Relaxed structures: YAlSi

In YAlSi, every Si atom was replaced by Ga or Ge. Each began in the structure of YAlSi, and the atoms and the lattice relaxed within its symmetry.

YAlSi (P-6m2), relaxed in r2SCAN (our DFT code):
{"group": "P-6m2", "cell": {"a": 4.165, "c": 4.01}, "sites": [["Al", "1b", 0, 0, 0.5], ["Si", "1d", "1/3", "2/3", 0.5], ["Y", "1e", "2/3", "1/3", 0]]}

YAlSi (P-6m2), relaxed in PBEsol (our DFT code):
{"group": "P-6m2", "cell": {"a": 4.158, "c": 3.908}, "sites": [["Al", "1b", 0, 0, 0.5], ["Si", "1d", "1/3", "2/3", 0.5], ["Y", "1e", "2/3", "1/3", 0]]}

YAlSi (P-6m2), relaxed in GAM (VASP) (doubtful: it relaxed to a cell whose proportions differ from the given one's by over 8%):
{"group": "P-6m2", "cell": {"a": 4.157, "c": 3.655}, "sites": [["Al", "1b", 0, 0, 0.5], ["Si", "1d", "1/3", "2/3", 0.5], ["Y", "1e", "2/3", "1/3", 0]]}

YAlSi (P-6m2), relaxed in LDA (Quantum ESPRESSO):
{"group": "P-6m2", "cell": {"a": 4.12, "c": 3.874}, "sites": [["Al", "1b", 0, 0, 0.5], ["Si", "1d", "1/3", "2/3", 0.5], ["Y", "1e", "2/3", "1/3", 0]]}

YAlSi (P-6m2), relaxed in r2SCAN+D3(BJ)-ATM (our DFT code):
{"group": "P-6m2", "cell": {"a": 4.154, "c": 3.98}, "sites": [["Al", "1b", 0, 0, 0.5], ["Si", "1d", "1/3", "2/3", 0.5], ["Y", "1e", "2/3", "1/3", 0]]}

YAlGa (P-6m2), relaxed in PBEsol (our DFT code) (doubtful: it relaxed to a cell whose proportions differ from the given one's by over 8%):
{"group": "P-6m2", "cell": {"a": 4.391, "c": 3.576}, "sites": [["Al", "1b", 0, 0, 0.5], ["Ga", "1d", "1/3", "2/3", 0.5], ["Y", "1e", "2/3", "1/3", 0]]}

YAlGa (P-6m2), relaxed in GAM (VASP) (doubtful: it relaxed to a cell whose proportions differ from the given one's by over 8%):
{"group": "P-6m2", "cell": {"a": 4.5, "c": 3.391}, "sites": [["Al", "1b", 0, 0, 0.5], ["Ga", "1d", "1/3", "2/3", 0.5], ["Y", "1e", "2/3", "1/3", 0]]}

YAlGa (P-6m2), relaxed in LDA (Quantum ESPRESSO) (doubtful: it relaxed to a cell whose proportions differ from the given one's by over 8%):
{"group": "P-6m2", "cell": {"a": 4.341, "c": 3.547}, "sites": [["Al", "1b", 0, 0, 0.5], ["Ga", "1d", "1/3", "2/3", 0.5], ["Y", "1e", "2/3", "1/3", 0]]}

YAlGa (P-6m2), relaxed in r2SCAN+D3(BJ)-ATM (our DFT code):
{"group": "P-6m2", "cell": {"a": 4.384, "c": 3.644}, "sites": [["Al", "1b", 0, 0, 0.5], ["Ga", "1d", "1/3", "2/3", 0.5], ["Y", "1e", "2/3", "1/3", 0]]}

YAlGe (P-6m2), relaxed in r2SCAN (our DFT code):
{"group": "P-6m2", "cell": {"a": 4.209, "c": 4.043}, "sites": [["Al", "1b", 0, 0, 0.5], ["Ge", "1d", "1/3", "2/3", 0.5], ["Y", "1e", "2/3", "1/3", 0]]}

YAlGe (P-6m2), relaxed in PBEsol (our DFT code):
{"group": "P-6m2", "cell": {"a": 4.206, "c": 3.939}, "sites": [["Al", "1b", 0, 0, 0.5], ["Ge", "1d", "1/3", "2/3", 0.5], ["Y", "1e", "2/3", "1/3", 0]]}

YAlGe (P-6m2), relaxed in GAM (VASP) (doubtful: it relaxed to a cell whose proportions differ from the given one's by over 8%):
{"group": "P-6m2", "cell": {"a": 4.432, "c": 3.47}, "sites": [["Al", "1b", 0, 0, 0.5], ["Ge", "1d", "1/3", "2/3", 0.5], ["Y", "1e", "2/3", "1/3", 0]]}

YAlGe (P-6m2), relaxed in LDA (Quantum ESPRESSO):
{"group": "P-6m2", "cell": {"a": 4.162, "c": 3.905}, "sites": [["Al", "1b", 0, 0, 0.5], ["Ge", "1d", "1/3", "2/3", 0.5], ["Y", "1e", "2/3", "1/3", 0]]}

YAlGe (P-6m2), relaxed in r2SCAN+D3(BJ)-ATM (our DFT code):
{"group": "P-6m2", "cell": {"a": 4.197, "c": 4.015}, "sites": [["Al", "1b", 0, 0, 0.5], ["Ge", "1d", "1/3", "2/3", 0.5], ["Y", "1e", "2/3", "1/3", 0]]}

YAlGa (P-6m2), held on the lattice of YAlSi, relaxed in r2SCAN (our DFT code):
{"group": "P-6m2", "cell": {"a": 4.165, "c": 4.01}, "sites": [["Al", "1b", 0, 0, 0.5], ["Ga", "1d", "1/3", "2/3", 0.5], ["Y", "1e", "2/3", "1/3", 0]]}

YAlGa (P-6m2), held on the lattice of YAlSi, relaxed in PBEsol (our DFT code):
{"group": "P-6m2", "cell": {"a": 4.158, "c": 3.909}, "sites": [["Al", "1b", 0, 0, 0.5], ["Ga", "1d", "1/3", "2/3", 0.5], ["Y", "1e", "2/3", "1/3", 0]]}

YAlGa (P-6m2), held on the lattice of YAlSi, relaxed in GAM (VASP) (doubtful: it relaxed to a cell whose proportions differ from the given one's by over 8%):
{"group": "P-6m2", "cell": {"a": 4.157, "c": 3.655}, "sites": [["Al", "1b", 0, 0, 0.5], ["Ga", "1d", "1/3", "2/3", 0.5], ["Y", "1e", "2/3", "1/3", 0]]}

YAlGa (P-6m2), held on the lattice of YAlSi, relaxed in LDA (Quantum ESPRESSO):
{"group": "P-6m2", "cell": {"a": 4.12, "c": 3.874}, "sites": [["Al", "1b", 0, 0, 0.5], ["Ga", "1d", "1/3", "2/3", 0.5], ["Y", "1e", "2/3", "1/3", 0]]}

YAlGa (P-6m2), held on the lattice of YAlSi, relaxed in r2SCAN+D3(BJ)-ATM (our DFT code):
{"group": "P-6m2", "cell": {"a": 4.153, "c": 3.982}, "sites": [["Al", "1b", 0, 0, 0.5], ["Ga", "1d", "1/3", "2/3", 0.5], ["Y", "1e", "2/3", "1/3", 0]]}
